Relaxed structures: CoPSe

Hydrostatic pressure was applied to CoPSe. The atoms and the lattice relaxed at each pressure.

CoPSe (P21/c), relaxed in SOGGA11 (VASP):
{"group": "P2_1/c", "cell": {"a": 5.764, "b": 5.584, "c": 5.72, "beta": 104.81}, "sites": [["Co", "4e", 0.237, 0.0137, 0.2475], ["P", "4e", 0.1368, 0.1277, 0.8599], ["Se", "4e", 0.347, 0.6269, 0.1557]]}

CoPSe (P21/c), at 3 GPa, relaxed in HSE06 (VASP):
{"group": "P2_1/c", "cell": {"a": 5.711, "b": 5.513, "c": 5.666, "beta": 104.77}, "sites": [["Co", "4e", 0.2379, 0.0124, 0.2475], ["P", "4e", 0.1366, 0.1241, 0.8591], ["Se", "4e", 0.3442, 0.6231, 0.1568]]}

CoPSe (P21/c), at 3 GPa, relaxed in PBEsol (VASP):
{"group": "P2_1/c", "cell": {"a": 5.681, "b": 5.491, "c": 5.636, "beta": 104.57}, "sites": [["Co", "4e", 0.2367, 0.0141, 0.2481], ["P", "4e", 0.1345, 0.1283, 0.8626], ["Se", "4e", 0.3477, 0.6268, 0.1551]]}

CoPSe (P21/c), at 3 GPa, relaxed in r2SCAN (VASP):
{"group": "P2_1/c", "cell": {"a": 5.739, "b": 5.535, "c": 5.688, "beta": 104.9}, "sites": [["Co", "4e", 0.2357, 0.014, 0.2469], ["P", "4e", 0.136, 0.1255, 0.8603], ["Se", "4e", 0.3457, 0.6247, 0.1566]]}

CoPSe (P21/c), at 3 GPa, relaxed in SOGGA11 (VASP):
{"group": "P2_1/c", "cell": {"a": 5.726, "b": 5.553, "c": 5.683, "beta": 104.83}, "sites": [["Co", "4e", 0.2374, 0.0136, 0.2479], ["P", "4e", 0.137, 0.128, 0.8601], ["Se", "4e", 0.3472, 0.6271, 0.1559]]}

CoPSe (P21/c), at 6 GPa, relaxed in HSE06 (VASP):
{"group": "P2_1/c", "cell": {"a": 5.674, "b": 5.482, "c": 5.63, "beta": 104.82}, "sites": [["Co", "4e", 0.2384, 0.0123, 0.248], ["P", "4e", 0.1367, 0.1247, 0.8594], ["Se", "4e", 0.3445, 0.6234, 0.157]]}

CoPSe (P21/c), at 6 GPa, relaxed in PBEsol (VASP):
{"group": "P2_1/c", "cell": {"a": 5.646, "b": 5.463, "c": 5.602, "beta": 104.55}, "sites": [["Co", "4e", 0.2371, 0.014, 0.2485], ["P", "4e", 0.1346, 0.1286, 0.8627], ["Se", "4e", 0.3478, 0.627, 0.1553]]}

CoPSe (P21/c), at 6 GPa, relaxed in r2SCAN (VASP):
{"group": "P2_1/c", "cell": {"a": 5.701, "b": 5.505, "c": 5.653, "beta": 104.9}, "sites": [["Co", "4e", 0.2363, 0.0139, 0.2474], ["P", "4e", 0.1362, 0.1259, 0.8605], ["Se", "4e", 0.346, 0.625, 0.1567]]}

CoPSe (P21/c), at 6 GPa, relaxed in SOGGA11 (VASP):
{"group": "P2_1/c", "cell": {"a": 5.69, "b": 5.524, "c": 5.649, "beta": 104.84}, "sites": [["Co", "4e", 0.2378, 0.0135, 0.2483], ["P", "4e", 0.1371, 0.1283, 0.8603], ["Se", "4e", 0.3474, 0.6273, 0.1562]]}

CoPSe (P21/c), at 12 GPa, relaxed in HSE06 (VASP):
{"group": "P2_1/c", "cell": {"a": 5.608, "b": 5.428, "c": 5.567, "beta": 104.87}, "sites": [["Co", "4e", 0.2392, 0.0123, 0.2488], ["P", "4e", 0.1367, 0.1256, 0.8599], ["Se", "4e", 0.345, 0.6241, 0.1571]]}

CoPSe (P21/c), at 12 GPa, relaxed in PBEsol (VASP):
{"group": "P2_1/c", "cell": {"a": 5.583, "b": 5.414, "c": 5.541, "beta": 104.53}, "sites": [["Co", "4e", 0.2379, 0.0137, 0.2494], ["P", "4e", 0.1349, 0.1292, 0.8631], ["Se", "4e", 0.348, 0.6273, 0.1559]]}

CoPSe (P21/c), at 12 GPa, relaxed in r2SCAN (VASP):
{"group": "P2_1/c", "cell": {"a": 5.634, "b": 5.451, "c": 5.589, "beta": 104.91}, "sites": [["Co", "4e", 0.2373, 0.0137, 0.2483], ["P", "4e", 0.1363, 0.1267, 0.861], ["Se", "4e", 0.3464, 0.6254, 0.157]]}

CoPSe (P21/c), at 12 GPa, relaxed in SOGGA11 (VASP):
{"group": "P2_1/c", "cell": {"a": 5.628, "b": 5.474, "c": 5.587, "beta": 104.86}, "sites": [["Co", "4e", 0.2383, 0.0134, 0.2491], ["P", "4e", 0.1373, 0.1289, 0.8607], ["Se", "4e", 0.3475, 0.6277, 0.1567]]}
